Computed properties of NiAuPd3Ag (P-6m2)

This crystal was modelled from NiAuCu3In (P-6m2; itself made from Cu2In by substitution) by replacing Cu by Pd, then replacing In by Ag.

Method
r2SCAN: meta-GGA DFT (VASP), gave the structure
HSE06: hybrid DFT (VASP), at the r2SCAN geometry
PBEsol: plane-wave DFT (VASP), relaxed for itself

Computing times, on virtual CPUs of a shared Intel Xeon server
Method | k-points | One run
r2SCAN (VASP) | 9×9×7 | not given
r2SCAN (GPAW) | 9×9×7 | 8.5 min on 8 CPUs
PBEsol (VASP) | 9×9×7 | not given
LAK (VASP) | 9×9×7 | not given
HSE06 (VASP) | 8×8×6 | not given
PBEsol+DMFT (w2dynamics) | 14×14×10 | not given
One run is the wall time to compute the 6-atom cell from scratch, at fixed geometry with those k-points, plus any analysis of its bands, orbitals and charges, which differs between methods. HSE06 (VASP) takes its exact exchange from every second k-point along each axis. DMFT's k-points and times are for primitive cells, which can have fewer atoms, and one run covers its bands and all the iterations of its loop.

A machine-learned potential finds that this structure, once disturbed, distorts and gains at least 113 meV per atom. r2SCAN tends to overstate a metal's moments. HSE06 tends to make a metal's bands too wide and its moments too large, so a GGA is often nearer to measurement. The density of states is a broadened average over interpolated bands, and can be 20% or more from the value at the Fermi level itself. Bulk NiAuPd3Ag was computed with parallel spins. At its relaxed geometry under PBEsol, one antiparallel start ends about 25 meV per magnetic atom higher, and no other order was tried.

Structure
The crystal is hexagonal (P-6m2). Its primitive cell in POSCAR format:
NiAuPd3Ag
1.0
4.4761 0 0
-2.2381 3.8764 0
0 0 5.3342
Ni Pd Ag Au
1 3 1 1
Direct
0.6667 0.3333 0
0 0 0.7529
0 0 0.2471
0.3333 0.6667 0.5
0.3333 0.6667 0
0.6667 0.3333 0.5

Stability
At 0 K, the machine-learned potential PET-OMat-S finds it unstable, with imaginary vibration at the zone centre (down to 62i cm⁻¹). In r2SCAN it is unstable against its elements.

Properties
Property | Method and value
Formation energy (eV/atom) | r2SCAN gives 0.139, PBEsol gives 0.149
Spin moment per atom (μB) | r2SCAN gives 0.20, HSE06 gives 0.18, PBEsol gives 0.18
Volume per atom (Å³) | r2SCAN gives 15.43, PBEsol gives 14.94
Density of states at E_F (states/eV per atom) | r2SCAN gives 1.40, HSE06 gives 0.26, PBEsol gives 1.48

It has no band gap in r2SCAN, and the states at the Fermi level are mainly Ni d and Pd d. It has none in HSE06 either. In GPAW, r2SCAN gives a density of states at E_F of 0.82 states/eV per atom. Dynamical mean-field theory (PBEsol+DMFT in w2dynamics; U = 8.5 eV and J = 0.93 eV on Ni d; U = 5.1 eV and J = 0.7 eV on Pd d) describes the paramagnet at 600 K. Such results depend on U and J. The paramagnet is a bad metal, in which d electrons of Ni scatter too strongly to form quasiparticles, so it has no mass enhancement. It has unscreened d moments of up to 0.9 μB.